Relaxed structures: PtNiSi2

In PtNiSi2, one Ni atom in 8 was replaced by Co, Cu or Pd. All runs used one cell of 32 atoms, in which the atoms and the lattice relaxed.

Co substituting for Ni in PtNiSi2 (Pmc21), 1 in 8, relaxed in PBE:
32
Lattice="0 5.8602 5.3963 0 -5.8644 5.4008 6.9372 -0.0021 5.3985" pbc="T T T"
Si 0.003 -2.062 3.674
Si 0.016 3.774 3.659
Si 1.734 1.124 4.417
Ni 1.734 -2.628 5.367
Pt 0.019 -0.399 5.398
Pt 3.45 -0.399 5.398
Ni 1.734 3.232 5.373
Pt 0.002 5.449 5.383
Si 0.022 -3.774 6.411
Si 3.447 -3.774 6.411
Si 3.471 2.067 6.371
Si 5.198 -1.111 7.146
Si 1.734 4.762 7.145
Si 1.734 -1.13 7.176
Pt 3.485 -5.468 8.095
Co 1.734 -3.23 8.077
Ni 5.217 -3.237 8.078
Pt 0.003 0.4 8.092
Pt 3.465 0.4 8.092
Pt 6.921 0.395 8.093
Ni 1.734 2.629 8.068
Ni 5.189 2.625 8.075
Si 3.453 -2.091 9.06
Si 3.465 3.798 9.07
Si 1.734 1.098 9.847
Si 5.209 -4.767 9.859
Si 5.197 1.096 9.857
Ni 5.214 -2.639 10.773
Pt 3.466 -0.416 10.784
Ni 5.192 3.224 10.77
Si 6.935 2.065 11.769
Si 5.208 -1.113 12.545

Cu substituting for Ni in PtNiSi2 (Pmc21), 1 in 8, relaxed in PBE:
32
Lattice="0 5.8677 5.4158 0 -5.8583 5.4056 6.9945 0.0047 5.4107" pbc="T T T"
Pt 0.014 0.4 2.702
Si 1.749 1.068 4.51
Ni 1.749 -2.64 5.404
Pt 3.514 -0.408 5.407
Ni 1.749 3.229 5.382
Si 3.537 -3.809 6.344
Si 0 2.091 6.399
Si 3.497 2.091 6.399
Si 1.749 -1.056 7.146
Si 5.248 -1.092 7.168
Si 1.749 4.761 7.17
Pt 3.483 -5.458 8.108
Cu 1.749 -3.254 8.07
Ni 5.233 -3.222 8.083
Pt 3.505 0.42 8.115
Ni 1.749 2.641 8.1
Ni 5.259 2.641 8.088
Si 6.989 -2.079 9.098
Si 3.528 -2.037 9.108
Si 3.502 3.784 9.104
Si 6.963 3.826 9.113
Si 5.232 -4.748 9.856
Si 1.749 1.113 9.873
Si 5.259 1.115 9.861
Ni 5.235 -2.617 10.793
Pt 3.498 -0.382 10.826
Pt 6.978 -0.403 10.818
Ni 5.257 3.246 10.799
Pt 6.993 5.481 10.831
Si 6.955 -3.804 11.754
Si 5.244 -1.087 12.579
Pt 6.987 0.425 13.526

Pd substituting for Ni in PtNiSi2 (Pmc21), 1 in 8, relaxed in PBE:
32
Lattice="0 5.8843 5.4285 0 -5.8791 5.4229 6.9996 0.0026 5.4257" pbc="T T T"
Si 0.003 -2.084 3.697
Si 1.75 1.055 4.536
Ni 1.75 -2.641 5.389
Pt 3.526 -0.41 5.421
Ni 1.75 3.246 5.427
Si 3.533 -3.844 6.36
Si 0 2.097 6.417
Si 3.5 2.097 6.417
Si 1.75 -1.012 7.125
Si 5.24 -1.112 7.187
Si 1.75 4.784 7.195
Pt 3.532 -5.507 8.13
Pd 1.75 -3.241 8.119
Ni 5.257 -3.242 8.108
Pt 3.504 0.42 8.134
Pt 6.967 0.375 8.133
Ni 1.75 2.645 8.123
Ni 5.242 2.64 8.111
Si 3.575 -2.032 9.142
Si 3.497 3.801 9.126
Si 6.925 3.85 9.145
Si 5.243 -4.764 9.889
Si 1.75 1.106 9.892
Si 5.257 1.118 9.892
Ni 5.244 -2.634 10.828
Pt 6.974 -0.407 10.847
Ni 5.256 3.248 10.831
Pt 3.501 -0.389 10.853
Pt 6.998 5.493 10.856
Si 6.967 -3.841 11.785
Si 5.259 -1.109 12.612
Pt 6.995 0.423 13.56
